Relaxed structures: ZrNbN2

In ZrNbN2, every Zr atom was replaced by Ti, Mo or Hf. Each began in the structure of ZrNbN2, and the atoms and the lattice relaxed within its symmetry.

ZrNbN2 (P4/mmm), unstable to distortion according to a learned potential, relaxed in RPBE (SIESTA):
{"group": "P4/mmm", "cell": {"a": 3.204, "c": 4.54}, "sites": [["N", "1a", 0, 0, 0], ["N", "1d", 0.5, 0.5, 0.5], ["Nb", "1c", 0.5, 0.5, 0], ["Zr", "1b", 0, 0, 0.5]]}

TiNbN2 (P4/mmm), unstable to distortion according to a learned potential, relaxed in RPBE (SIESTA):
{"group": "P4/mmm", "cell": {"a": 3.096, "c": 4.364}, "sites": [["N", "1a", 0, 0, 0], ["N", "1d", 0.5, 0.5, 0.5], ["Nb", "1c", 0.5, 0.5, 0], ["Ti", "1b", 0, 0, 0.5]]}

MoNbN2 (P4/mmm), unstable to distortion according to a learned potential, relaxed in RPBE (SIESTA):
{"group": "P4/mmm", "cell": {"a": 3.124, "c": 4.384}, "sites": [["Mo", "1b", 0, 0, 0.5], ["N", "1a", 0, 0, 0], ["N", "1d", 0.5, 0.5, 0.5], ["Nb", "1c", 0.5, 0.5, 0]]}

HfNbN2 (P4/mmm), unstable to distortion according to a learned potential, relaxed in RPBE (SIESTA):
{"group": "P4/mmm", "cell": {"a": 3.188, "c": 4.525}, "sites": [["Hf", "1b", 0, 0, 0.5], ["N", "1a", 0, 0, 0], ["N", "1d", 0.5, 0.5, 0.5], ["Nb", "1c", 0.5, 0.5, 0]]}

TiNbN2 (P4/mmm), held on the lattice of ZrNbN2, relaxed in PBEsol (VASP):
{"group": "P4/mmm", "cell": {"a": 3.156, "c": 4.47}, "sites": [["N", "1a", 0, 0, 0], ["N", "1d", 0.5, 0.5, 0.5], ["Nb", "1c", 0.5, 0.5, 0], ["Ti", "1b", 0, 0, 0.5]]}

TiNbN2 (P4/mmm), held on the lattice of ZrNbN2, relaxed in RPBE (SIESTA):
{"group": "P4/mmm", "cell": {"a": 3.204, "c": 4.54}, "sites": [["N", "1a", 0, 0, 0], ["N", "1d", 0.5, 0.5, 0.5], ["Nb", "1c", 0.5, 0.5, 0], ["Ti", "1b", 0, 0, 0.5]]}
